Relaxed structures: CrMnPGe

A uniaxial stress strained CrMnPGe along [100]. Positive strain is tensile. Indices refer to the conventional cell of the ordered crystal (Cm). On the hexagonal axes of the simpler crystal in which Cr and Mn aren't told apart, [100] is of the type <10-10>. The atoms and the rest of the lattice relaxed, so that the only stress is the imposed one.

CrMnPGe (Cm), -1% uniaxial strain along [100], spin-polarized, relaxed in PBEsol (VASP) (doubtful):
{"group": "Cm", "cell": {"a": 5.014, "b": 2.93, "c": 6.735, "beta": 90.19}, "sites": [["Cr", "2a", 0.0001, 0, 0.4762], ["Ge", "2a", 0.335, 0, 0.7526], ["Mn", "2a", 0.0006, 0, 0.0237], ["P", "2a", 0.1643, 0.5, 0.2475]]}

CrMnPGe (Cm), -2% uniaxial strain along [100], spin-polarized, relaxed in PBEsol (VASP) (doubtful):
{"group": "Cm", "cell": {"a": 4.963, "b": 2.938, "c": 6.75, "beta": 90.17}, "sites": [["Cr", "2a", 0.4998, 0.5, 0.5237], ["Ge", "2a", 0.1638, 0.5, 0.2473], ["Mn", "2a", 0.4994, 0.5, 0.9763], ["P", "2a", 0.337, 0, 0.7527]]}

CrMnPGe (Cm), -3% uniaxial strain along [100], spin-polarized, relaxed in PBEsol (VASP) (doubtful):
{"group": "Cm", "cell": {"a": 4.912, "b": 2.947, "c": 6.764, "beta": 90.14}, "sites": [["Cr", "2a", 0.0004, 0, 0.4764], ["Ge", "2a", 0.3374, 0, 0.7528], ["Mn", "2a", 0.0007, 0, 0.0236], ["P", "2a", 0.1616, 0.5, 0.2472]]}

CrMnPGe (Cm), -3% uniaxial strain along [100], other dimensions held, spin-polarized, relaxed in PBEsol (VASP) (doubtful):
{"group": "Cm", "cell": {"a": 4.912, "b": 2.923, "c": 6.719, "beta": 90.2}, "sites": [["Cr", "2a", 0.4996, 0.5, 0.5232], ["Ge", "2a", 0.1634, 0.5, 0.2471], ["Mn", "2a", 0.4995, 0.5, 0.9768], ["P", "2a", 0.3374, 0, 0.7529]]}
